Relaxed structures: Pb3GeSe4

In a sheet of Pb3GeSe4, every Pb atom was replaced by Cu, Zn or Pt. Each began in the structure of Pb3GeSe4, and the atoms and the in-plane lattice relaxed within its symmetry.

A sheet of Pt3GeSe4, unstable to distortion according to a learned potential, relaxed in PBE (VASP):
8
Lattice="6.7104 0 0 0 6.7104 0 0 0 15.2753" pbc="T T F"
Ge 1.678 0 6.255
Pt 5.033 3.355 7.181
Se 0.016 1.661 7.733
Se 3.339 1.661 7.733
Se 0.016 5.049 7.733
Se 3.339 5.049 7.733
Pt 5.033 0 8.403
Pt 1.678 3.355 8.403
